Crystal record: Mg2HgZnSe4 (P-4m2)

This crystal was modelled from Mg2HgZnTe4 (P-4m2; itself made from ZnTe by substitution) by replacing Te by Se.

r2SCAN: meta-GGA DFT (our DFT code), gave the structure
HSE06: hybrid DFT (our DFT code), at the r2SCAN geometry

Computing times, on virtual CPUs of a shared AMD EPYC server
Method | k-points | One run
r2SCAN (our DFT code) | 6×6×2 | 61 s on 1 CPU
MS2 (GPAW) | 6×6×2 | not given
DD-RSH-CAM (VASP) | 4×4×1 | not given
HSE06 (our DFT code) | 5×5×2 | 64 s on 2 CPUs
One run is the wall time to compute the 8-atom cell from scratch, at fixed geometry with those k-points, plus any analysis of its bands, orbitals and charges, which differs between methods. One run of DD-RSH-CAM (VASP) leaves out the run for its permittivity. Semilocal runs correct the energies, forces and stresses of HSE06 (our DFT code) for a coarse k-mesh, and a single run's time leaves them out.

Spin-orbit coupling is left out of the properties listed below, though the crystal holds Hg. For the thermal conductivity, force constants were fitted to randomly displaced supercells, with k-meshes of their own, for the phonons' Boltzmann equation with three-phonon, four-phonon and isotope scattering. The crystal is perfect, ordered and at its 0 K volume, and conduction and scattering by electrons are left out. With r2SCAN or PBEsol, half of about 90 measured crystals came within a fifth and nine in ten within a factor of 2, not counting the softest and most anharmonic, for which no value is given. Heat that tunnels between modes is added, by Wigner's formula. A random alloy can conduct several times less than an ordered one, and tens of times less if its masses differ widely. A learned potential lacks long-range dipole forces, and is typically 10 to 25% from DFT. The HSE06 k-mesh is coarse, which can put its gap about 0.05 eV off.

Property | Method and value
Band gap (eV) | r2SCAN gives 1.53, HSE06 gives 1.99
Formation energy (eV/atom) | r2SCAN gives −0.988
Volume per atom (Å³) | r2SCAN gives 26.14
Mean lattice thermal conductivity at 300 K (W/(m K)) | r2SCAN gives 2.10

In r2SCAN the gap is direct; the valence edge is mainly Se p. WC in the program Quantum ESPRESSO disagrees on the band gap, giving 0.95 eV. The hybrid DD-RSH-CAM in the program VASP disagrees on the band gap, giving 2.54 eV.

At 0 K, r2SCAN finds no imaginary vibration at the zone centre, though PBEsol in our DFT code finds a vibration that is very soft or unstable.

The crystal is tetragonal (P-4m2). Its primitive cell in POSCAR format:
Mg2HgZnSe4
1.0
4.197 0 0
0 4.197 0
0 0 11.873
Mg Zn Se Hg
2 1 4 1
Direct
0 0 0.2383
0 0 0.7617
0.5 0.5 0
0.5 0 0.3619
0 0.5 0.6381
0.5 0 0.8869
0 0.5 0.1131
0.5 0.5 0.5